Relaxed structures: PbSn4SeTe4

In PbSn4SeTe4, every Pb atom was replaced by Ge, Cd or Hg. Each began in the structure of PbSn4SeTe4, and the atoms and the lattice relaxed within its symmetry.

PbSn4SeTe4 (I4mm), relaxed in r2SCAN+rVV10 (our DFT code):
{"group": "I4mm", "cell": {"a": 4.464, "c": 31.622}, "sites": [["Pb", "2a", 0, 0, 0.0028], ["Se", "2a", 0, 0, 0.2974], ["Sn", "2a", 0, 0, 0.2072], ["Sn", "2a", 0, 0, 0.3986], ["Sn", "2a", 0, 0, 0.6025], ["Sn", "2a", 0, 0, 0.8005], ["Te", "2a", 0, 0, 0.1015], ["Te", "2a", 0, 0, 0.495], ["Te", "2a", 0, 0, 0.6983], ["Te", "2a", 0, 0, 0.8961]]}

PbSn4SeTe4 (I4mm), relaxed in HISS (our DFT code):
{"group": "I4mm", "cell": {"a": 4.477, "c": 31.927}, "sites": [["Pb", "2a", 0, 0, 0.0039], ["Se", "2a", 0, 0, 0.2955], ["Sn", "2a", 0, 0, 0.2083], ["Sn", "2a", 0, 0, 0.4003], ["Sn", "2a", 0, 0, 0.6048], ["Sn", "2a", 0, 0, 0.8014], ["Te", "2a", 0, 0, 0.1], ["Te", "2a", 0, 0, 0.4934], ["Te", "2a", 0, 0, 0.6977], ["Te", "2a", 0, 0, 0.8946]]}

PbSn4SeTe4 (I4mm), relaxed in optB88-vdW (CP2K):
{"group": "I4mm", "cell": {"a": 4.585, "c": 32.675}, "sites": [["Pb", "2a", 0, 0, 0.0036], ["Se", "2a", 0, 0, 0.2965], ["Sn", "2a", 0, 0, 0.2085], ["Sn", "2a", 0, 0, 0.3997], ["Sn", "2a", 0, 0, 0.6038], ["Sn", "2a", 0, 0, 0.8013], ["Te", "2a", 0, 0, 0.0999], ["Te", "2a", 0, 0, 0.494], ["Te", "2a", 0, 0, 0.6977], ["Te", "2a", 0, 0, 0.8949]]}

GeSn4SeTe4 (I4mm), unstable to distortion according to a learned potential, relaxed in r2SCAN (our DFT code):
{"group": "I4mm", "cell": {"a": 4.417, "c": 31.514}, "sites": [["Ge", "2a", 0, 0, 0.9946], ["Se", "2a", 0, 0, 0.3049], ["Sn", "2a", 0, 0, 0.1978], ["Sn", "2a", 0, 0, 0.3938], ["Sn", "2a", 0, 0, 0.5951], ["Sn", "2a", 0, 0, 0.7988], ["Te", "2a", 0, 0, 0.1028], ["Te", "2a", 0, 0, 0.5008], ["Te", "2a", 0, 0, 0.7046], ["Te", "2a", 0, 0, 0.9068]]}

GeSn4SeTe4 (I4mm), unstable to distortion according to a learned potential, relaxed in PBEsol (our DFT code):
{"group": "I4mm", "cell": {"a": 4.355, "c": 30.76}, "sites": [["Ge", "2a", 0, 0, 0.9987], ["Se", "2a", 0, 0, 0.3012], ["Sn", "2a", 0, 0, 0.2012], ["Sn", "2a", 0, 0, 0.3954], ["Sn", "2a", 0, 0, 0.5969], ["Sn", "2a", 0, 0, 0.8002], ["Te", "2a", 0, 0, 0.0998], ["Te", "2a", 0, 0, 0.4992], ["Te", "2a", 0, 0, 0.7018], ["Te", "2a", 0, 0, 0.9056]]}

GeSn4SeTe4 (I4mm), unstable to distortion according to a learned potential, relaxed in r2SCAN+rVV10 (our DFT code):
{"group": "I4mm", "cell": {"a": 4.388, "c": 31.161}, "sites": [["Ge", "2a", 0, 0, 0.9958], ["Se", "2a", 0, 0, 0.3037], ["Sn", "2a", 0, 0, 0.1988], ["Sn", "2a", 0, 0, 0.3944], ["Sn", "2a", 0, 0, 0.5958], ["Sn", "2a", 0, 0, 0.7992], ["Te", "2a", 0, 0, 0.102], ["Te", "2a", 0, 0, 0.5004], ["Te", "2a", 0, 0, 0.7036], ["Te", "2a", 0, 0, 0.9064]]}

GeSn4SeTe4 (I4mm), unstable to distortion according to a learned potential, relaxed in HSE06 (our DFT code):
{"group": "I4mm", "cell": {"a": 4.407, "c": 31.379}, "sites": [["Ge", "2a", 0, 0, 0.9953], ["Se", "2a", 0, 0, 0.3044], ["Sn", "2a", 0, 0, 0.1981], ["Sn", "2a", 0, 0, 0.394], ["Sn", "2a", 0, 0, 0.5952], ["Sn", "2a", 0, 0, 0.7988], ["Te", "2a", 0, 0, 0.1026], ["Te", "2a", 0, 0, 0.5006], ["Te", "2a", 0, 0, 0.7041], ["Te", "2a", 0, 0, 0.9069]]}

GeSn4SeTe4 (I4mm), unstable to distortion according to a learned potential, relaxed in HISS (our DFT code):
{"group": "I4mm", "cell": {"a": 4.404, "c": 31.417}, "sites": [["Ge", "2a", 0, 0, 0.9944], ["Se", "2a", 0, 0, 0.3052], ["Sn", "2a", 0, 0, 0.1975], ["Sn", "2a", 0, 0, 0.3937], ["Sn", "2a", 0, 0, 0.5947], ["Sn", "2a", 0, 0, 0.7984], ["Te", "2a", 0, 0, 0.1031], ["Te", "2a", 0, 0, 0.501], ["Te", "2a", 0, 0, 0.7049], ["Te", "2a", 0, 0, 0.907]]}

GeSn4SeTe4 (I4mm), unstable to distortion according to a learned potential, relaxed in optB88-vdW (CP2K):
{"group": "I4mm", "cell": {"a": 4.509, "c": 32.211}, "sites": [["Ge", "2a", 0, 0, 0.9952], ["Se", "2a", 0, 0, 0.3044], ["Sn", "2a", 0, 0, 0.1979], ["Sn", "2a", 0, 0, 0.3934], ["Sn", "2a", 0, 0, 0.5947], ["Sn", "2a", 0, 0, 0.7986], ["Te", "2a", 0, 0, 0.1028], ["Te", "2a", 0, 0, 0.5009], ["Te", "2a", 0, 0, 0.7049], ["Te", "2a", 0, 0, 0.9072]]}

CdSn4SeTe4 (I4mm), relaxed in r2SCAN (our DFT code):
{"group": "I4mm", "cell": {"a": 4.426, "c": 31.171}, "sites": [["Cd", "2a", 0, 0, 0.0018], ["Se", "2a", 0, 0, 0.2984], ["Sn", "2a", 0, 0, 0.2057], ["Sn", "2a", 0, 0, 0.3996], ["Sn", "2a", 0, 0, 0.5986], ["Sn", "2a", 0, 0, 0.8008], ["Te", "2a", 0, 0, 0.0977], ["Te", "2a", 0, 0, 0.4972], ["Te", "2a", 0, 0, 0.6987], ["Te", "2a", 0, 0, 0.9016]]}

CdSn4SeTe4 (I4mm), relaxed in PBEsol (our DFT code):
{"group": "I4mm", "cell": {"a": 4.367, "c": 30.72}, "sites": [["Cd", "2a", 0, 0, 0.0013], ["Se", "2a", 0, 0, 0.3001], ["Sn", "2a", 0, 0, 0.2043], ["Sn", "2a", 0, 0, 0.3974], ["Sn", "2a", 0, 0, 0.5978], ["Sn", "2a", 0, 0, 0.8009], ["Te", "2a", 0, 0, 0.099], ["Te", "2a", 0, 0, 0.4979], ["Te", "2a", 0, 0, 0.6989], ["Te", "2a", 0, 0, 0.9024]]}

CdSn4SeTe4 (I4mm), relaxed in r2SCAN+rVV10 (our DFT code):
{"group": "I4mm", "cell": {"a": 4.398, "c": 30.944}, "sites": [["Cd", "2a", 0, 0, 0.0015], ["Se", "2a", 0, 0, 0.2994], ["Sn", "2a", 0, 0, 0.2048], ["Sn", "2a", 0, 0, 0.3986], ["Sn", "2a", 0, 0, 0.5982], ["Sn", "2a", 0, 0, 0.8008], ["Te", "2a", 0, 0, 0.0984], ["Te", "2a", 0, 0, 0.4977], ["Te", "2a", 0, 0, 0.6988], ["Te", "2a", 0, 0, 0.9019]]}

CdSn4SeTe4 (I4mm), relaxed in HSE06 (our DFT code):
{"group": "I4mm", "cell": {"a": 4.425, "c": 31.078}, "sites": [["Cd", "2a", 0, 0, 0.0018], ["Se", "2a", 0, 0, 0.2984], ["Sn", "2a", 0, 0, 0.2058], ["Sn", "2a", 0, 0, 0.3997], ["Sn", "2a", 0, 0, 0.5982], ["Sn", "2a", 0, 0, 0.8005], ["Te", "2a", 0, 0, 0.0972], ["Te", "2a", 0, 0, 0.4971], ["Te", "2a", 0, 0, 0.6989], ["Te", "2a", 0, 0, 0.9024]]}

CdSn4SeTe4 (I4mm), relaxed in HISS (our DFT code):
{"group": "I4mm", "cell": {"a": 4.418, "c": 31.073}, "sites": [["Cd", "2a", 0, 0, 0.0021], ["Se", "2a", 0, 0, 0.2973], ["Sn", "2a", 0, 0, 0.2065], ["Sn", "2a", 0, 0, 0.4009], ["Sn", "2a", 0, 0, 0.599], ["Sn", "2a", 0, 0, 0.8006], ["Te", "2a", 0, 0, 0.0964], ["Te", "2a", 0, 0, 0.4966], ["Te", "2a", 0, 0, 0.6987], ["Te", "2a", 0, 0, 0.902]]}

CdSn4SeTe4 (I4mm), relaxed in optB88-vdW (CP2K):
{"group": "I4mm", "cell": {"a": 4.516, "c": 31.801}, "sites": [["Cd", "2a", 0, 0, 0.0018], ["Se", "2a", 0, 0, 0.2985], ["Sn", "2a", 0, 0, 0.2057], ["Sn", "2a", 0, 0, 0.3992], ["Sn", "2a", 0, 0, 0.5984], ["Sn", "2a", 0, 0, 0.8012], ["Te", "2a", 0, 0, 0.097], ["Te", "2a", 0, 0, 0.4971], ["Te", "2a", 0, 0, 0.6989], ["Te", "2a", 0, 0, 0.9022]]}

HgSn4SeTe4 (I4mm), unstable to distortion according to a learned potential, relaxed in r2SCAN (our DFT code):
{"group": "I4mm", "cell": {"a": 4.379, "c": 32.253}, "sites": [["Hg", "2a", 0, 0, 0.9988], ["Se", "2a", 0, 0, 0.3054], ["Sn", "2a", 0, 0, 0.1973], ["Sn", "2a", 0, 0, 0.392], ["Sn", "2a", 0, 0, 0.5956], ["Sn", "2a", 0, 0, 0.8014], ["Te", "2a", 0, 0, 0.1051], ["Te", "2a", 0, 0, 0.5026], ["Te", "2a", 0, 0, 0.7027], ["Te", "2a", 0, 0, 0.8991]]}

HgSn4SeTe4 (I4mm), unstable to distortion according to a learned potential, relaxed in PBEsol (our DFT code):
{"group": "I4mm", "cell": {"a": 4.332, "c": 31.231}, "sites": [["Hg", "2a", 0, 0, 0.0008], ["Se", "2a", 0, 0, 0.3022], ["Sn", "2a", 0, 0, 0.2018], ["Sn", "2a", 0, 0, 0.3958], ["Sn", "2a", 0, 0, 0.5968], ["Sn", "2a", 0, 0, 0.8012], ["Te", "2a", 0, 0, 0.1039], ["Te", "2a", 0, 0, 0.4991], ["Te", "2a", 0, 0, 0.6993], ["Te", "2a", 0, 0, 0.899]]}

HgSn4SeTe4 (I4mm), unstable to distortion according to a learned potential, relaxed in r2SCAN+rVV10 (our DFT code):
{"group": "I4mm", "cell": {"a": 4.356, "c": 31.694}, "sites": [["Hg", "2a", 0, 0, 0.9995], ["Se", "2a", 0, 0, 0.3043], ["Sn", "2a", 0, 0, 0.199], ["Sn", "2a", 0, 0, 0.3939], ["Sn", "2a", 0, 0, 0.5961], ["Sn", "2a", 0, 0, 0.8013], ["Te", "2a", 0, 0, 0.1044], ["Te", "2a", 0, 0, 0.501], ["Te", "2a", 0, 0, 0.7012], ["Te", "2a", 0, 0, 0.8993]]}

HgSn4SeTe4 (I4mm), unstable to distortion according to a learned potential, relaxed in HSE06 (our DFT code):
{"group": "I4mm", "cell": {"a": 4.374, "c": 32.059}, "sites": [["Hg", "2a", 0, 0, 0.9976], ["Se", "2a", 0, 0, 0.3053], ["Sn", "2a", 0, 0, 0.1974], ["Sn", "2a", 0, 0, 0.3923], ["Sn", "2a", 0, 0, 0.5965], ["Sn", "2a", 0, 0, 0.8011], ["Te", "2a", 0, 0, 0.1047], ["Te", "2a", 0, 0, 0.5028], ["Te", "2a", 0, 0, 0.7026], ["Te", "2a", 0, 0, 0.8995]]}

HgSn4SeTe4 (I4mm), unstable to distortion according to a learned potential, relaxed in HISS (our DFT code):
{"group": "I4mm", "cell": {"a": 4.365, "c": 32.055}, "sites": [["Hg", "2a", 0, 0, 0.9956], ["Se", "2a", 0, 0, 0.3061], ["Sn", "2a", 0, 0, 0.197], ["Sn", "2a", 0, 0, 0.392], ["Sn", "2a", 0, 0, 0.5962], ["Sn", "2a", 0, 0, 0.8005], ["Te", "2a", 0, 0, 0.1051], ["Te", "2a", 0, 0, 0.5039], ["Te", "2a", 0, 0, 0.7036], ["Te", "2a", 0, 0, 0.9]]}

HgSn4SeTe4 (I4mm), unstable to distortion according to a learned potential, relaxed in optB88-vdW (CP2K):
{"group": "I4mm", "cell": {"a": 4.481, "c": 32.725}, "sites": [["Hg", "2a", 0, 0, 0.9986], ["Se", "2a", 0, 0, 0.3043], ["Sn", "2a", 0, 0, 0.1984], ["Sn", "2a", 0, 0, 0.3917], ["Sn", "2a", 0, 0, 0.5959], ["Sn", "2a", 0, 0, 0.8009], ["Te", "2a", 0, 0, 0.1052], ["Te", "2a", 0, 0, 0.5021], ["Te", "2a", 0, 0, 0.703], ["Te", "2a", 0, 0, 0.8997]]}

HgSn4SeTe4 (I4mm), held on the lattice of PbSn4SeTe4, relaxed in r2SCAN (our DFT code):
{"group": "I4mm", "cell": {"a": 4.491, "c": 32.08}, "sites": [["Hg", "2a", 0, 0, 0.9966], ["Se", "2a", 0, 0, 0.306], ["Sn", "2a", 0, 0, 0.1972], ["Sn", "2a", 0, 0, 0.3927], ["Sn", "2a", 0, 0, 0.5964], ["Sn", "2a", 0, 0, 0.8012], ["Te", "2a", 0, 0, 0.1042], ["Te", "2a", 0, 0, 0.5031], ["Te", "2a", 0, 0, 0.7029], ["Te", "2a", 0, 0, 0.8997]]}

HgSn4SeTe4 (I4mm), held on the lattice of PbSn4SeTe4, relaxed in PBEsol (our DFT code):
{"group": "I4mm", "cell": {"a": 4.427, "c": 31.28}, "sites": [["Hg", "2a", 0, 0, 0.0001], ["Se", "2a", 0, 0, 0.3025], ["Sn", "2a", 0, 0, 0.2014], ["Sn", "2a", 0, 0, 0.3955], ["Sn", "2a", 0, 0, 0.5975], ["Sn", "2a", 0, 0, 0.8014], ["Te", "2a", 0, 0, 0.1029], ["Te", "2a", 0, 0, 0.4995], ["Te", "2a", 0, 0, 0.6995], ["Te", "2a", 0, 0, 0.8996]]}

HgSn4SeTe4 (I4mm), held on the lattice of PbSn4SeTe4, relaxed in r2SCAN+rVV10 (our DFT code):
{"group": "I4mm", "cell": {"a": 4.462, "c": 31.673}, "sites": [["Hg", "2a", 0, 0, 0.9981], ["Se", "2a", 0, 0, 0.305], ["Sn", "2a", 0, 0, 0.1985], ["Sn", "2a", 0, 0, 0.394], ["Sn", "2a", 0, 0, 0.5967], ["Sn", "2a", 0, 0, 0.8014], ["Te", "2a", 0, 0, 0.1035], ["Te", "2a", 0, 0, 0.5016], ["Te", "2a", 0, 0, 0.7015], ["Te", "2a", 0, 0, 0.8998]]}

HgSn4SeTe4 (I4mm), held on the lattice of PbSn4SeTe4, relaxed in HSE06 (our DFT code):
{"group": "I4mm", "cell": {"a": 4.482, "c": 31.929}, "sites": [["Hg", "2a", 0, 0, 0.9947], ["Se", "2a", 0, 0, 0.3061], ["Sn", "2a", 0, 0, 0.1976], ["Sn", "2a", 0, 0, 0.3931], ["Sn", "2a", 0, 0, 0.5971], ["Sn", "2a", 0, 0, 0.8006], ["Te", "2a", 0, 0, 0.1043], ["Te", "2a", 0, 0, 0.5035], ["Te", "2a", 0, 0, 0.7031], ["Te", "2a", 0, 0, 0.9]]}

HgSn4SeTe4 (I4mm), held on the lattice of PbSn4SeTe4, relaxed in HISS (our DFT code):
{"group": "I4mm", "cell": {"a": 4.476, "c": 31.971}, "sites": [["Hg", "2a", 0, 0, 0.9923], ["Se", "2a", 0, 0, 0.3069], ["Sn", "2a", 0, 0, 0.1974], ["Sn", "2a", 0, 0, 0.3926], ["Sn", "2a", 0, 0, 0.5966], ["Sn", "2a", 0, 0, 0.7997], ["Te", "2a", 0, 0, 0.1052], ["Te", "2a", 0, 0, 0.5046], ["Te", "2a", 0, 0, 0.7043], ["Te", "2a", 0, 0, 0.9004]]}

HgSn4SeTe4 (I4mm), held on the lattice of PbSn4SeTe4, relaxed in optB88-vdW (CP2K):
{"group": "I4mm", "cell": {"a": 4.584, "c": 32.731}, "sites": [["Hg", "2a", 0, 0, 0.9972], ["Se", "2a", 0, 0, 0.305], ["Sn", "2a", 0, 0, 0.1981], ["Sn", "2a", 0, 0, 0.3919], ["Sn", "2a", 0, 0, 0.5962], ["Sn", "2a", 0, 0, 0.8007], ["Te", "2a", 0, 0, 0.1046], ["Te", "2a", 0, 0, 0.5027], ["Te", "2a", 0, 0, 0.7035], ["Te", "2a", 0, 0, 0.9001]]}
